Relaxed structures: Sc12In3Sn

In Sc12In3Sn, one In atom in 6 (site 1 of 2) was replaced by Si, Ga or Pb. All runs used one cell of 32 atoms, in which the atoms and the lattice relaxed.

Sc12In3Sn (P4/mmm), relaxed in r2SCAN:
{"group": "P4/mmm", "cell": {"a": 4.523, "c": 18.074}, "sites": [["In", "1c", 0.5, 0.5, 0], ["In", "2h", 0.5, 0.5, 0.2501], ["Sc", "1a", 0, 0, 0], ["Sc", "1b", 0, 0, 0.5], ["Sc", "2g", 0, 0, 0.2508], ["Sc", "4i", 0, 0.5, 0.1254], ["Sc", "4i", 0, 0.5, 0.3761], ["Sn", "1d", 0.5, 0.5, 0.5]]}

Sc12In3Sn (P4/mmm), relaxed in PBEsol:
{"group": "P4/mmm", "cell": {"a": 4.458, "c": 17.815}, "sites": [["In", "1c", 0.5, 0.5, 0], ["In", "2h", 0.5, 0.5, 0.25], ["Sc", "1a", 0, 0, 0], ["Sc", "1b", 0, 0, 0.5], ["Sc", "2g", 0, 0, 0.2507], ["Sc", "4i", 0, 0.5, 0.1254], ["Sc", "4i", 0, 0.5, 0.3763], ["Sn", "1d", 0.5, 0.5, 0.5]]}

Sc12In3Sn (P4/mmm), relaxed in r2SCAN+rVV10:
{"group": "P4/mmm", "cell": {"a": 4.506, "c": 18.011}, "sites": [["In", "1c", 0.5, 0.5, 0], ["In", "2h", 0.5, 0.5, 0.2501], ["Sc", "1a", 0, 0, 0], ["Sc", "1b", 0, 0, 0.5], ["Sc", "2g", 0, 0, 0.2507], ["Sc", "4i", 0, 0.5, 0.1253], ["Sc", "4i", 0, 0.5, 0.3761], ["Sn", "1d", 0.5, 0.5, 0.5]]}

Sc12In3Sn (P4/mmm), relaxed in HSE06:
{"group": "P4/mmm", "cell": {"a": 4.542, "c": 18.119}, "sites": [["In", "1c", 0.5, 0.5, 0], ["In", "2h", 0.5, 0.5, 0.2502], ["Sc", "1a", 0, 0, 0], ["Sc", "1b", 0, 0, 0.5], ["Sc", "2g", 0, 0, 0.2509], ["Sc", "4i", 0, 0.5, 0.1253], ["Sc", "4i", 0, 0.5, 0.3764], ["Sn", "1d", 0.5, 0.5, 0.5]]}

Si substituting for In (site 1 of 2) in Sc12In3Sn (P4/mmm), 1 in 6, relaxed in r2SCAN:
{"group": "I4/mmm", "cell": {"a": 6.361, "c": 35.869}, "sites": [["In", "2b", 0, 0, 0.5], ["In", "4e", 0, 0, 0.1239], ["In", "4e", 0, 0, 0.3769], ["Sc", "4c", 0, 0.5, 0], ["Sc", "4d", 0, 0.5, 0.25], ["Sc", "8g", 0, 0.5, 0.1233], ["Sc", "16m", 0.2422, 0.2422, 0.0595], ["Sc", "16m", 0.2493, 0.2493, 0.1871], ["Si", "2a", 0, 0, 0], ["Sn", "4e", 0, 0, 0.2501]]}

Si substituting for In (site 1 of 2) in Sc12In3Sn (P4/mmm), 1 in 6, relaxed in PBEsol:
{"group": "I4/mmm", "cell": {"a": 6.274, "c": 35.344}, "sites": [["In", "2b", 0, 0, 0.5], ["In", "4e", 0, 0, 0.1241], ["In", "4e", 0, 0, 0.3769], ["Sc", "4c", 0, 0.5, 0], ["Sc", "4d", 0, 0.5, 0.25], ["Sc", "8g", 0, 0.5, 0.1235], ["Sc", "16m", 0.2421, 0.2421, 0.0597], ["Sc", "16m", 0.2493, 0.2493, 0.1873], ["Si", "2a", 0, 0, 0], ["Sn", "4e", 0, 0, 0.2501]]}

Si substituting for In (site 1 of 2) in Sc12In3Sn (P4/mmm), 1 in 6, relaxed in r2SCAN+rVV10:
{"group": "I4/mmm", "cell": {"a": 6.338, "c": 35.74}, "sites": [["In", "2b", 0, 0, 0.5], ["In", "4e", 0, 0, 0.124], ["In", "4e", 0, 0, 0.377], ["Sc", "4c", 0, 0.5, 0], ["Sc", "4d", 0, 0.5, 0.25], ["Sc", "8g", 0, 0.5, 0.1233], ["Sc", "16m", 0.2422, 0.2422, 0.0595], ["Sc", "16m", 0.2493, 0.2493, 0.1871], ["Si", "2a", 0, 0, 0], ["Sn", "4e", 0, 0, 0.2501]]}

Si substituting for In (site 1 of 2) in Sc12In3Sn (P4/mmm), 1 in 6, relaxed in HSE06:
{"group": "I4/mmm", "cell": {"a": 6.374, "c": 36.112}, "sites": [["In", "2b", 0, 0, 0.5], ["In", "4e", 0, 0, 0.1237], ["In", "4e", 0, 0, 0.3768], ["Sc", "4c", 0, 0.5, 0], ["Sc", "4d", 0, 0.5, 0.25], ["Sc", "8g", 0, 0.5, 0.1231], ["Sc", "16m", 0.2418, 0.2418, 0.0592], ["Sc", "16m", 0.2496, 0.2496, 0.1869], ["Si", "2a", 0, 0, 0], ["Sn", "4e", 0, 0, 0.25]]}

Ga substituting for In (site 1 of 2) in Sc12In3Sn (P4/mmm), 1 in 6, relaxed in r2SCAN:
{"group": "I4/mmm", "cell": {"a": 6.372, "c": 35.989}, "sites": [["Ga", "2a", 0, 0, 0], ["In", "2b", 0, 0, 0.5], ["In", "4e", 0, 0, 0.1243], ["In", "4e", 0, 0, 0.3763], ["Sc", "4c", 0, 0.5, 0], ["Sc", "4d", 0, 0.5, 0.25], ["Sc", "8g", 0, 0.5, 0.1241], ["Sc", "16m", 0.2458, 0.2458, 0.0607], ["Sc", "16m", 0.2496, 0.2496, 0.1875], ["Sn", "4e", 0, 0, 0.2501]]}

Ga substituting for In (site 1 of 2) in Sc12In3Sn (P4/mmm), 1 in 6, relaxed in PBEsol:
{"group": "I4/mmm", "cell": {"a": 6.283, "c": 35.47}, "sites": [["Ga", "2a", 0, 0, 0], ["In", "2b", 0, 0, 0.5], ["In", "4e", 0, 0, 0.1244], ["In", "4e", 0, 0, 0.3762], ["Sc", "4c", 0, 0.5, 0], ["Sc", "4d", 0, 0.5, 0.25], ["Sc", "8g", 0, 0.5, 0.1243], ["Sc", "16m", 0.2457, 0.2457, 0.0609], ["Sc", "16m", 0.2496, 0.2496, 0.1877], ["Sn", "4e", 0, 0, 0.2501]]}

Ga substituting for In (site 1 of 2) in Sc12In3Sn (P4/mmm), 1 in 6, relaxed in r2SCAN+rVV10:
{"group": "I4/mmm", "cell": {"a": 6.349, "c": 35.857}, "sites": [["Ga", "2a", 0, 0, 0], ["In", "2b", 0, 0, 0.5], ["In", "4e", 0, 0, 0.1243], ["In", "4e", 0, 0, 0.3763], ["Sc", "4c", 0, 0.5, 0], ["Sc", "4d", 0, 0.5, 0.25], ["Sc", "8g", 0, 0.5, 0.1241], ["Sc", "16m", 0.2458, 0.2458, 0.0607], ["Sc", "16m", 0.2496, 0.2496, 0.1875], ["Sn", "4e", 0, 0, 0.2501]]}

Ga substituting for In (site 1 of 2) in Sc12In3Sn (P4/mmm), 1 in 6, relaxed in HSE06:
{"group": "I4/mmm", "cell": {"a": 6.393, "c": 36.18}, "sites": [["Ga", "2a", 0, 0, 0], ["In", "2b", 0, 0, 0.5], ["In", "4e", 0, 0, 0.1242], ["In", "4e", 0, 0, 0.3762], ["Sc", "4c", 0, 0.5, 0], ["Sc", "4d", 0, 0.5, 0.25], ["Sc", "8g", 0, 0.5, 0.1239], ["Sc", "16m", 0.2471, 0.2471, 0.0607], ["Sc", "16m", 0.2498, 0.2498, 0.1874], ["Sn", "4e", 0, 0, 0.25]]}

Pb substituting for In (site 1 of 2) in Sc12In3Sn (P4/mmm), 1 in 6, relaxed in r2SCAN:
{"group": "I4/mmm", "cell": {"a": 6.4, "c": 36.2}, "sites": [["In", "2b", 0, 0, 0.5], ["In", "4e", 0, 0, 0.1252], ["In", "4e", 0, 0, 0.3746], ["Pb", "2a", 0, 0, 0], ["Sc", "4c", 0, 0.5, 0], ["Sc", "4d", 0, 0.5, 0.25], ["Sc", "8g", 0, 0.5, 0.1255], ["Sc", "16m", 0.2481, 0.2481, 0.4369], ["Sc", "16m", 0.2498, 0.2498, 0.3119], ["Sn", "4e", 0, 0, 0.25]]}

Pb substituting for In (site 1 of 2) in Sc12In3Sn (P4/mmm), 1 in 6, relaxed in PBEsol:
{"group": "I4/mmm", "cell": {"a": 6.309, "c": 35.674}, "sites": [["In", "2b", 0, 0, 0.5], ["In", "4e", 0, 0, 0.1253], ["In", "4e", 0, 0, 0.3746], ["Pb", "2a", 0, 0, 0], ["Sc", "4c", 0, 0.5, 0], ["Sc", "4d", 0, 0.5, 0.25], ["Sc", "8g", 0, 0.5, 0.1256], ["Sc", "16m", 0.2482, 0.2482, 0.4369], ["Sc", "16m", 0.2499, 0.2499, 0.3118], ["Sn", "4e", 0, 0, 0.25]]}

Pb substituting for In (site 1 of 2) in Sc12In3Sn (P4/mmm), 1 in 6, relaxed in r2SCAN+rVV10:
{"group": "I4/mmm", "cell": {"a": 6.375, "c": 36.064}, "sites": [["In", "2b", 0, 0, 0.5], ["In", "4e", 0, 0, 0.1252], ["In", "4e", 0, 0, 0.3746], ["Pb", "2a", 0, 0, 0], ["Sc", "4c", 0, 0.5, 0], ["Sc", "4d", 0, 0.5, 0.25], ["Sc", "8g", 0, 0.5, 0.1255], ["Sc", "16m", 0.2481, 0.2481, 0.4369], ["Sc", "16m", 0.2498, 0.2498, 0.3119], ["Sn", "4e", 0, 0, 0.25]]}

Pb substituting for In (site 1 of 2) in Sc12In3Sn (P4/mmm), 1 in 6, relaxed in HSE06:
{"group": "I4/mmm", "cell": {"a": 6.429, "c": 36.24}, "sites": [["In", "2b", 0, 0, 0.5], ["In", "4e", 0, 0, 0.1252], ["In", "4e", 0, 0, 0.3746], ["Pb", "2a", 0, 0, 0], ["Sc", "4c", 0, 0.5, 0], ["Sc", "4d", 0, 0.5, 0.25], ["Sc", "8g", 0, 0.5, 0.1256], ["Sc", "16m", 0.2497, 0.2497, 0.4372], ["Sc", "16m", 0.2498, 0.2498, 0.3117], ["Sn", "4e", 0, 0, 0.25]]}
